Relaxed structures: CdAl2S4

The amount of Mg in CdAl2S4 was varied, by putting it in place of one Al atom in cells of 56 and 14 atoms. In each cell the atoms and the lattice relaxed.

Mg substituting for Al in CdAl2S4 (Fd-3m), 6.25% Mg, relaxed in PBEsol (VASP):
{"group": "R-3m", "cell": {"a": 14.502, "c": 17.85}, "sites": [["Al", "9d", 0, 0.5, 0.5], ["Al", "18f", 0, 0.2501, 0], ["Al", "18h", 0.0827, 0.1655, 0.6677], ["Cd", "6c", 0, 0, 0.1236], ["Cd", "18h", 0, 0.5, 0.125], ["Mg", "3b", 0, 0, 0.5], ["S", "6c", 0, 0, 0.2617], ["S", "18h", 0.0005, 0.5002, 0.2643], ["S", "18h", 0.0763, 0.1526, 0.4052], ["S", "18h", 0.0928, 0.1857, 0.9219], ["S", "36i", 0.0198, 0.2607, 0.7463]]}

Mg substituting for Al in CdAl2S4 (Fd-3m), 25% Mg, relaxed in PBEsol (VASP):
{"group": "R-3m", "cell": {"a": 7.208, "c": 18.374}, "sites": [["Al", "9d", 0, 0.5, 0.5], ["Cd", "6c", 0, 0, 0.3743], ["Mg", "3a", 0, 0, 0], ["S", "6c", 0, 0, 0.2378], ["S", "18h", 0.033, 0.5165, 0.7599]]}
